Relaxed structures: CoNi2S4

One point defect at a time was put into CoNi2S4: Ni-on-Co antisite; Ni vacancy. The perfect cell has 28 atoms. Its lattice was held, and the atoms relaxed.

CoNi2S4 (I41/amd), relaxed in PBE (VASP):
{"group": "I4_1/amd", "origin": 2, "cell": {"a": 6.638, "c": 9.388}, "sites": [["Co", "4a", 0, 0.25, 0.875], ["Ni", "8d", 0, 0, 0.5], ["S", "16h", 0, 0.0126, 0.2559]]}

A neutral Ni-on-Co antisite in CoNi2S4 (I41/amd), 28-atom cell, relaxed in PBE (VASP):
{"group": "P-4m2", "cell": {"a": 6.638, "c": 9.388}, "sites": [["Co", "1b", 0.5, 0.5, 0], ["Co", "2g", 0, 0.5, 0.7501], ["Ni", "1d", 0, 0, 0.5], ["Ni", "4j", 0, 0.2507, 0.1234], ["Ni", "4k", 0.2511, 0.5, 0.3737], ["S", "4j", 0, 0.2377, 0.8811], ["S", "4j", 0, 0.2673, 0.3651], ["S", "4k", 0.2381, 0.5, 0.1295], ["S", "4k", 0.2632, 0.5, 0.6187]]}

A neutral Ni vacancy in CoNi2S4 (I41/amd), 28-atom cell, relaxed in PBE (VASP):
{"group": "P2/m", "cell": {"a": 6.638, "b": 6.638, "c": 9.388, "beta": 90.0}, "sites": [["Co", "2m", 0.257, 0, 0.875], ["Co", "2n", 0.2565, 0.5, 0.6242], ["Ni", "1b", 0, 0.5, 0], ["Ni", "1e", 0.5, 0.5, 0], ["Ni", "1g", 0.5, 0, 0.5], ["Ni", "4o", 0.2394, 0.2453, 0.2553], ["S", "2m", 0.0019, 0, 0.7426], ["S", "2m", 0.4793, 0, 0.2568], ["S", "2n", 0.0056, 0.5, 0.2437], ["S", "2n", 0.479, 0.5, 0.2444], ["S", "4o", 0.2459, 0.2388, 0.4984], ["S", "4o", 0.2495, 0.2619, 0.0081]]}
